Relaxed structures: Ba2HfTiO6

The Ti and Hf atoms of Ba2HfTiO6 were arranged in different patterns on the sites that they share. All patterns used one cell of 20 atoms with 4 of these sites, and the atoms and the lattice relaxed.

Ba2HfTiO6 (Pmm2), relaxed in LDA (VASP):
{"group": "Pmm2", "cell": {"a": 4.052, "b": 8.024, "c": 4.091}, "sites": [["Ba", "2h", 0.5, 0.2579, 0.5795], ["Hf", "1a", 0, 0, 0.0729], ["O", "1a", 0, 0, 0.5709], ["O", "1b", 0, 0.5, 0.5505], ["O", "1c", 0.5, 0, 0.0717], ["O", "1d", 0.5, 0.5, 0.0685], ["O", "2g", 0, 0.2594, 0.0623], ["Ti", "1b", 0, 0.5, 0.1018]]}

Ba2HfTiO6 (Fm-3m), relaxed in LDA (VASP) (doubtful: the cells may differ in a second way, such as a distortion that only some of them made, so their differences needn't come from the stated change):
{"group": "Fm-3m", "cell": {"a": 8.07}, "sites": [["Ba", "8c", 0.25, 0.25, 0.25], ["Hf", "4a", 0, 0, 0], ["O", "24e", 0, 0, 0.2561], ["Ti", "4b", 0, 0, 0.5]]}

Ba2HfTiO6 (P4/mmm), relaxed in LDA (VASP) (doubtful: the cells may differ in a second way, such as a distortion that only some of them made, so their differences needn't come from the stated change):
{"group": "P4/mmm", "cell": {"a": 5.698, "c": 4.059}, "sites": [["Ba", "2f", 0, 0.5, 0], ["Hf", "1b", 0, 0, 0.5], ["O", "1a", 0, 0, 0], ["O", "1c", 0.5, 0.5, 0], ["O", "4k", 0.2567, 0.2567, 0.5], ["Ti", "1d", 0.5, 0.5, 0.5]]}
